Relaxed structures: PtPdSe2S2

One point defect at a time was put into PtPdSe2S2: Se vacancy (site 1 of 2); Pt vacancy. The perfect cell has 24 atoms. Its lattice was held, and the atoms relaxed.

A neutral Se vacancy (site 1 of 2) in PtPdSe2S2 (P21), 24-atom cell, relaxed in rev-vdW-DF2 (VASP):
23
Lattice="-5.6231 0 5.7364 5.6323 0 5.7453 -5.6277 7.796 -0.0045" pbc="T T T"
Se -3.634 3.105 2.146
S -0.701 0.823 2.305
Pt -1.39 3.908 2.797
Pt 1.41 0.068 2.936
Se -7.644 7.174 3.444
S -4.882 4.499 3.477
Se -2.02 7.165 3.667
Se -2.023 3.155 5.048
S -4.831 0.662 5.063
S 1.004 0.501 5.237
Pd -4.292 3.9 5.663
Pd 1.316 3.858 5.661
Pd 4.214 0.389 5.813
Pd -6.89 7.688 5.791
S -6.443 4.58 6.371
S -0.814 4.561 6.393
Se -9.221 7.065 6.435
S -0.767 0.632 7.937
Se -3.658 3.186 7.909
Pt -1.383 3.86 8.545
Pt 1.379 0.199 8.669
S -4.888 4.593 9.236
Se -2.02 3.111 10.796

A neutral Pt vacancy in PtPdSe2S2 (P21), 24-atom cell, relaxed in rev-vdW-DF2 (VASP):
23
Lattice="-5.6231 0 5.7364 5.6323 0 5.7453 -5.6277 7.796 -0.0045" pbc="T T T"
S -0.803 0.666 2.218
Se -3.708 3.393 2.291
Pt 1.367 0.051 2.882
Pt -1.368 3.902 2.853
Se -7.649 7.023 3.514
Se -1.991 7.089 3.496
S -4.811 4.798 3.642
S -4.831 0.688 5.039
S 0.781 0.688 5.061
Se -1.933 3.268 5.149
Pd -4.244 3.905 5.743
Pd 1.377 3.989 5.714
Pd -1.361 0.016 5.754
Pd 4.266 0.03 5.762
S -6.444 4.481 6.407
S -0.753 4.694 6.397
Se -9.257 7.061 6.37
Se -3.634 7.068 6.389
S -0.752 0.71 7.93
Se -3.609 2.932 7.933
Pt 1.373 0.03 8.628
S -4.792 4.361 9.197
Se -2.025 3.184 10.781
